Relaxed structures: Hf3W3Ga2

Biaxial strain was applied to Hf3W3Ga2 in the (0001) plane. Positive strain is tensile. Indices refer to the conventional cell of the ordered crystal (R32). On the cubic axes of the simpler crystal in which Hf and W aren't told apart, (0001) is of the type {111}. The atoms and the rest of the lattice relaxed, so that the only stress is the imposed one.

Hf3W3Ga2 (R32), +0.5% biaxial strain in the (0001) plane, relaxed in PBE (GPAW):
{"group": "R32", "cell": {"a": 7.462, "c": 8.924}, "sites": [["Ga", "6c", 0, 0, 0.2567], ["Hf", "9d", 0, 0.2645, 0], ["W", "9e", 0, 0.7453, 0.5]]}

Hf3W3Ga2 (R32), +1% biaxial strain in the (0001) plane, relaxed in PBE (GPAW):
{"group": "R32", "cell": {"a": 7.499, "c": 8.876}, "sites": [["Ga", "6c", 0, 0, 0.2576], ["Hf", "9d", 0, 0.2645, 0], ["W", "9e", 0, 0.744, 0.5]]}

Hf3W3Ga2 (R32), +1.5% biaxial strain in the (0001) plane, relaxed in PBE (GPAW):
{"group": "R32", "cell": {"a": 7.537, "c": 8.828}, "sites": [["Ga", "6c", 0, 0, 0.2584], ["Hf", "9d", 0, 0.2643, 0], ["W", "9e", 0, 0.7426, 0.5]]}

Hf3W3Ga2 (R32), +1.5% biaxial strain in the (0001) plane, other dimensions held, relaxed in PBE (GPAW):
{"group": "R32", "cell": {"a": 7.537, "c": 8.973}, "sites": [["Ga", "6c", 0, 0, 0.2576], ["Hf", "9d", 0, 0.2655, 0], ["W", "9e", 0, 0.7447, 0.5]]}
